Relaxed structures: GaAl2P2As

The amount of Pb in GaAl2P2As was varied, by putting it in place of one Al atom in cells of 54, 30 and 12 atoms. In each cell the atoms and the lattice relaxed.

GaAl2P2As (I-4m2), relaxed in LDA (GPAW):
{"group": "I-4m2", "cell": {"a": 3.893, "c": 16.489}, "sites": [["Al", "4e", 0, 0, 0.3371], ["As", "2c", 0, 0.5, 0.25], ["Ga", "2a", 0, 0, 0], ["P", "4f", 0, 0.5, 0.582]]}

GaAl2P2As (I-4m2), relaxed in r2SCAN+rVV10 (our DFT code):
{"group": "I-4m2", "cell": {"a": 3.907, "c": 16.565}, "sites": [["Al", "4e", 0, 0, 0.3372], ["As", "2c", 0, 0.5, 0.25], ["Ga", "2a", 0, 0, 0], ["P", "4f", 0, 0.5, 0.5815]]}

Pb substituting for Al in GaAl2P2As (I-4m2), 5.56% Pb, relaxed in r2SCAN (our DFT code):
{"group": "Imm2", "cell": {"a": 11.784, "b": 11.817, "c": 16.71}, "sites": [["Al", "2b", 0, 0.5, 0.3295], ["Al", "4c", 0.1646, 0, 0.5045], ["Al", "4c", 0.1669, 0, 0.8292], ["Al", "4d", 0, 0.162, 0.0039], ["Al", "4d", 0, 0.1665, 0.3301], ["Al", "8e", 0.1669, 0.3335, 0.5038], ["Al", "8e", 0.1671, 0.3307, 0.8277], ["As", "2a", 0, 0, 0.4172], ["As", "4c", 0.1834, 0.5, 0.9071], ["As", "4d", 0, 0.3335, 0.4167], ["As", "8e", 0.1663, 0.1664, 0.9166], ["Ga", "2b", 0, 0.5, 0.6663], ["Ga", "4c", 0.1671, 0, 0.1672], ["Ga", "4d", 0, 0.1664, 0.6661], ["Ga", "8e", 0.1681, 0.3312, 0.1686], ["P", "2a", 0, 0, 0.0862], ["P", "2a", 0, 0, 0.7478], ["P", "4c", 0.1664, 0.5, 0.2477], ["P", "4c", 0.1669, 0.5, 0.585], ["P", "4d", 0, 0.3147, 0.0934], ["P", "4d", 0, 0.3329, 0.7475], ["P", "8e", 0.1667, 0.1662, 0.2488], ["P", "8e", 0.1673, 0.1668, 0.585], ["Pb", "2b", 0, 0.5, 0.0041]]}

Pb substituting for Al in GaAl2P2As (I-4m2), 5.56% Pb, relaxed in PBEsol (our DFT code):
{"group": "Imm2", "cell": {"a": 11.76, "b": 11.792, "c": 16.685}, "sites": [["Al", "2b", 0, 0.5, 0.3294], ["Al", "4c", 0.1644, 0, 0.5052], ["Al", "4c", 0.1669, 0, 0.8291], ["Al", "4d", 0, 0.1622, 0.0042], ["Al", "4d", 0, 0.1663, 0.33], ["Al", "8e", 0.1668, 0.3334, 0.5041], ["Al", "8e", 0.1671, 0.3303, 0.8274], ["As", "2a", 0, 0, 0.4173], ["As", "4c", 0.1843, 0.5, 0.9067], ["As", "4d", 0, 0.3334, 0.4167], ["As", "8e", 0.1664, 0.1663, 0.9167], ["Ga", "2b", 0, 0.5, 0.6663], ["Ga", "4c", 0.1671, 0, 0.1673], ["Ga", "4d", 0, 0.1663, 0.6662], ["Ga", "8e", 0.1681, 0.3315, 0.1685], ["P", "2a", 0, 0, 0.0868], ["P", "2a", 0, 0, 0.7477], ["P", "4c", 0.1664, 0.5, 0.2476], ["P", "4c", 0.1669, 0.5, 0.5853], ["P", "4d", 0, 0.3164, 0.0929], ["P", "4d", 0, 0.333, 0.7472], ["P", "8e", 0.1665, 0.1662, 0.2485], ["P", "8e", 0.1673, 0.1669, 0.5854], ["Pb", "2b", 0, 0.5, 0.0026]]}

Pb substituting for Al in GaAl2P2As (I-4m2), 5.56% Pb, relaxed in r2SCAN+rVV10 (our DFT code):
{"group": "Imm2", "cell": {"a": 11.754, "b": 11.789, "c": 16.669}, "sites": [["Al", "2b", 0, 0.5, 0.3294], ["Al", "4c", 0.1647, 0, 0.5046], ["Al", "4c", 0.1669, 0, 0.8291], ["Al", "4d", 0, 0.162, 0.0039], ["Al", "4d", 0, 0.1664, 0.3301], ["Al", "8e", 0.1669, 0.3335, 0.5038], ["Al", "8e", 0.167, 0.3307, 0.8277], ["As", "2a", 0, 0, 0.4173], ["As", "4c", 0.1831, 0.5, 0.9072], ["As", "4d", 0, 0.3335, 0.4167], ["As", "8e", 0.1663, 0.1663, 0.9165], ["Ga", "2b", 0, 0.5, 0.6663], ["Ga", "4c", 0.1671, 0, 0.1673], ["Ga", "4d", 0, 0.1664, 0.666], ["Ga", "8e", 0.1682, 0.3312, 0.1686], ["P", "2a", 0, 0, 0.0863], ["P", "2a", 0, 0, 0.7477], ["P", "4c", 0.1663, 0.5, 0.2476], ["P", "4c", 0.1669, 0.5, 0.5851], ["P", "4d", 0, 0.3146, 0.0935], ["P", "4d", 0, 0.3329, 0.7474], ["P", "8e", 0.1668, 0.1661, 0.2488], ["P", "8e", 0.1674, 0.1668, 0.5851], ["Pb", "2b", 0, 0.5, 0.0044]]}

Pb substituting for Al in GaAl2P2As (I-4m2), 10% Pb, spin-polarized, relaxed in r2SCAN (our DFT code):
30
Lattice="-7.9272 3.9377 0 -3.9636 -7.8756 0 -1.9818 5.9067 8.3815" pbc="T T T"
P -11.619 -1.984 1.224
P -4.236 1.983 1.224
P -7.863 -1.967 1.367
P -3.964 -1.969 1.361
P -7.991 1.967 1.367
Al -9.811 -1.996 2.728
Al -5.913 -1.913 2.725
Al -9.941 1.913 2.725
Al -6.043 1.996 2.728
Pb -1.982 1.969 2.704
As -9.897 -0.045 4.188
As -5.957 0.045 4.188
As -5.945 3.938 4.208
As -5.936 -3.723 4.347
As -9.918 3.723 4.347
Al -11.846 0 5.672
Al -7.927 0 5.656
Al -4.009 0 5.672
Al -7.908 3.894 5.687
Al -3.983 3.982 5.687
P -11.891 1.969 6.998
P -3.937 1.993 6.991
P -7.954 5.883 6.991
P -7.902 1.941 7.053
P -3.989 5.935 7.053
Ga -9.929 2.005 8.348
Ga -9.889 9.808 8.348
Ga -5.893 1.979 8.356
Ga -9.909 5.907 8.379
Ga -5.998 5.897 8.356

Pb substituting for Al in GaAl2P2As (I-4m2), 10% Pb, spin-polarized, relaxed in PBEsol (our DFT code):
30
Lattice="-7.9071 3.9294 0 -3.9534 -7.8585 0 -1.9769 5.8939 8.3697" pbc="T T T"
P -3.699 -5.911 1.226
P -4.208 1.982 1.226
P -3.953 -1.965 1.348
P -7.845 -1.962 1.359
P -7.969 1.962 1.359
Al -9.789 -1.994 2.719
Al -5.897 -1.907 2.711
Al -9.917 1.907 2.711
Al -6.025 1.994 2.719
Pb -1.977 1.965 2.716
As -9.872 -0.045 4.178
As -5.942 0.046 4.178
As -5.93 3.929 4.202
As -5.919 -3.707 4.343
As -9.895 3.708 4.343
Al -7.907 0 5.646
Al -11.81 0 5.669
Al -4.004 0 5.669
Al -7.885 3.887 5.684
Al -3.976 3.972 5.684
P -7.881 1.936 7.043
P -11.861 1.965 6.995
P -3.927 1.987 6.987
P -7.933 5.872 6.987
P -3.979 5.923 7.043
Ga -9.9 2.003 8.335
Ga -5.881 1.972 8.344
Ga -5.979 5.886 8.344
Ga -9.868 9.785 8.335
Ga -9.884 5.894 8.368

Pb substituting for Al in GaAl2P2As (I-4m2), 10% Pb, spin-polarized, relaxed in r2SCAN+rVV10 (our DFT code):
30
Lattice="-7.9093 3.927 0 -3.9546 -7.8539 0 -1.9773 5.8905 8.3594" pbc="T T T"
Ga -7.909 0 -0.001
P -11.589 -1.979 1.22
P -4.229 1.979 1.22
P -7.844 -1.962 1.363
P -3.955 -1.963 1.356
P -7.974 1.962 1.363
Al -9.787 -1.991 2.722
Al -5.899 -1.909 2.717
Al -9.919 1.909 2.717
Al -6.031 1.991 2.722
Pb -1.977 1.963 2.689
As -9.874 -0.044 4.177
As -5.944 0.045 4.177
As -5.932 3.927 4.199
As -5.922 -3.717 4.333
As -9.896 3.717 4.333
Al -7.909 0 5.641
Al -11.818 -0.002 5.656
Al -4.001 0.002 5.656
Al -7.89 3.884 5.673
Al -3.974 3.97 5.673
P -7.884 1.935 7.036
P -11.864 1.964 6.979
P -3.927 1.987 6.975
P -7.937 5.867 6.975
P -3.98 5.919 7.036
Ga -9.906 2.001 8.326
Ga -5.88 1.974 8.334
Ga -5.984 5.88 8.334
Ga -9.867 9.78 8.326

Pb substituting for Al in GaAl2P2As (I-4m2), 25% Pb, relaxed in r2SCAN (our DFT code):
12
Lattice="-4.0201 3.9792 0 -4.008 -3.9673 0 2.004 1.9836 8.5324" pbc="T T T"
P -3.806 -1.992 1.242
P -4.222 2.004 1.242
Al -2.004 -1.984 2.756
Pb -2.01 1.99 2.782
As -1.993 -0.205 4.43
As -6.035 0.217 4.43
Al -4.014 0.006 5.782
Al 0 0 5.843
P -3.983 1.957 7.141
P -0.037 2.022 7.141
Ga -2.004 -1.984 8.442
Ga -2.01 1.99 8.494

Pb substituting for Al in GaAl2P2As (I-4m2), 25% Pb, relaxed in PBEsol (our DFT code):
12
Lattice="-3.9955 3.972 0 -3.9799 -3.9563 0 1.9899 1.9781 8.5351" pbc="T T T"
P -3.835 -1.992 1.239
P -4.14 2.008 1.239
Al -1.99 -1.978 2.69
Pb -1.998 1.986 2.859
As -1.982 -0.266 4.43
As -5.993 0.282 4.43
Al -3.988 0.008 5.789
Al 0 0 5.843
P -3.95 1.961 7.144
P -0.046 2.011 7.144
Ga -1.99 -1.978 8.432
Ga -1.998 1.986 8.506

Pb substituting for Al in GaAl2P2As (I-4m2), 25% Pb, relaxed in LDA (GPAW):
12
Lattice="-3.9883 3.9471 0 -3.9731 -3.9319 0 1.9865 1.966 8.4653" pbc="T T T"
P -3.784 -1.976 1.246
P -4.177 1.991 1.246
Al -1.987 -1.966 2.732
Pb -1.994 1.974 2.765
As -1.974 -0.2 4.39
As -5.987 0.215 4.39
Al -3.981 0.008 5.73
Al 0 0 5.798
P -3.952 1.943 7.078
P -0.036 2.004 7.078
Ga -1.987 -1.966 8.372
Ga -1.994 1.974 8.431

Pb substituting for Al in GaAl2P2As (I-4m2), 25% Pb, relaxed in r2SCAN+rVV10 (our DFT code):
12
Lattice="-4.0092 3.9672 0 -3.9962 -3.9543 0 1.9981 1.9772 8.5086" pbc="T T T"
P -3.794 -1.986 1.239
P -4.212 1.999 1.239
Al -1.998 -1.977 2.75
Pb -2.005 1.984 2.77
As -1.986 -0.202 4.417
As -6.019 0.215 4.417
Al -4.003 0.006 5.764
Al 0 0 5.829
P -3.972 1.951 7.123
P -0.037 2.017 7.123
Ga -1.998 -1.977 8.418
Ga -2.005 1.984 8.472
